Relaxed structures: SrTaIr

Films of SrTaIr with (100) faces were cut to different thicknesses. Each has the bulk's composition, and bare surfaces. Indices refer to the conventional cell of the ordered crystal (P4/nmm). The in-plane lattice was held at the bulk's, and all atoms relaxed.

The (100) surface of SrTaIr (P4/nmm), 4.5 Å film, relaxed in r2SCAN (VASP):
6
Lattice="4.5223 0 0 0 7.5416 0 0 0 15.2519" pbc="T T F"
Sr 0 4.305 6.065
Ta 2.261 0.675 6.782
Ir 0 1.562 7.587
Ir 2.261 5.98 7.665
Ta 0 6.867 8.47
Sr 2.261 3.236 9.187

The (100) surface of SrTaIr (P4/nmm), 4.5 Å film, relaxed in PBEsol (VASP):
6
Lattice="4.5039 0 0 0 7.3736 0 0 0 15.2519" pbc="T T F"
Sr 0 4.223 6.055
Ta 2.252 0.695 6.787
Ir 0 1.562 7.62
Ir 2.252 5.812 7.632
Ta 0 6.678 8.465
Sr 2.252 3.15 9.197

The (100) surface of SrTaIr (P4/nmm), 6.8 Å film, relaxed in r2SCAN (VASP):
9
Lattice="4.5223 0 0 0 7.5416 0 0 0 17.5039" pbc="T T F"
Sr 0 4.876 6.342
Ta 2.261 0.015 6.573
Ir 0 1.217 6.644
Sr 2.261 2.685 8.752
Ir 2.261 6.321 8.752
Ta 0 7.525 8.752
Ta 2.261 0.015 10.93
Ir 0 1.217 10.86
Sr 0 4.876 11.162

The (100) surface of SrTaIr (P4/nmm), 6.8 Å film, relaxed in PBEsol (VASP):
9
Lattice="4.5039 0 0 0 7.3736 0 0 0 17.5039" pbc="T T F"
Sr 0 4.756 6.356
Ta 2.252 0.018 6.577
Ir 0 1.209 6.648
Sr 2.252 2.624 8.752
Ir 2.252 6.161 8.752
Ta 0 7.354 8.752
Ta 2.252 0.018 10.927
Ir 0 1.209 10.856
Sr 0 4.756 11.148

The (100) surface of SrTaIr (P4/nmm), 9.0 Å film, relaxed in r2SCAN (VASP):
12
Lattice="4.5223 0 0 0 7.5416 0 0 0 19.7558" pbc="T T F"
Sr 0 4.99 6.341
Ta 2.261 0.163 6.58
Ir 0 1.345 6.719
Sr 2.261 2.733 8.744
Ir 2.261 6.342 8.676
Ta 0 0.029 8.765
Sr 0 4.809 11.012
Ta 2.261 7.512 10.991
Ir 0 1.2 11.079
Ir 2.261 6.196 13.036
Ta 0 7.379 13.176
Sr 2.261 2.551 13.415

The (100) surface of SrTaIr (P4/nmm), 9.0 Å film, relaxed in PBEsol (VASP):
12
Lattice="4.5039 0 0 0 7.3736 0 0 0 19.7558" pbc="T T F"
Sr 0 4.877 6.359
Ta 2.252 0.18 6.586
Ir 0 1.353 6.733
Sr 2.252 2.688 8.748
Ir 2.252 6.19 8.676
Ta 0 0.033 8.769
Sr 0 4.686 11.008
Ta 2.252 7.34 10.987
Ir 0 1.183 11.08
Ir 2.252 6.02 13.023
Ta 0 7.194 13.17
Sr 2.252 2.497 13.397

The (100) surface of SrTaIr (P4/nmm), 11.3 Å film, relaxed in r2SCAN (VASP):
15
Lattice="4.5223 0 0 0 7.5416 0 0 0 22.0078" pbc="T T F"
Sr 0 4.951 6.279
Ta 2.261 0.031 6.592
Ir 0 1.219 6.673
Sr 2.261 2.691 8.681
Ir 2.261 6.285 8.738
Ta 0 7.498 8.757
Ir 0 1.219 11.004
Sr 0 4.834 11.004
Ta 2.261 7.51 11.004
Sr 2.261 2.691 13.327
Ir 2.261 6.285 13.27
Ta 0 7.498 13.251
Ir 0 1.219 15.335
Ta 2.261 0.031 15.416
Sr 0 4.951 15.729

The (100) surface of SrTaIr (P4/nmm), 11.3 Å film, relaxed in PBEsol (VASP):
15
Lattice="4.5039 0 0 0 7.3736 0 0 0 22.0078" pbc="T T F"
Sr 0 4.826 6.31
Ta 2.252 0.045 6.605
Ir 0 1.222 6.692
Sr 2.252 2.634 8.697
Ir 2.252 6.124 8.744
Ta 0 7.328 8.764
Ir 0 1.2 11.004
Sr 0 4.706 11.004
Ta 2.252 7.335 11.004
Ta 0 7.328 13.244
Sr 2.252 2.634 13.311
Ir 2.252 6.124 13.264
Ir 0 1.222 15.316
Ta 2.252 0.045 15.402
Sr 0 4.826 15.698
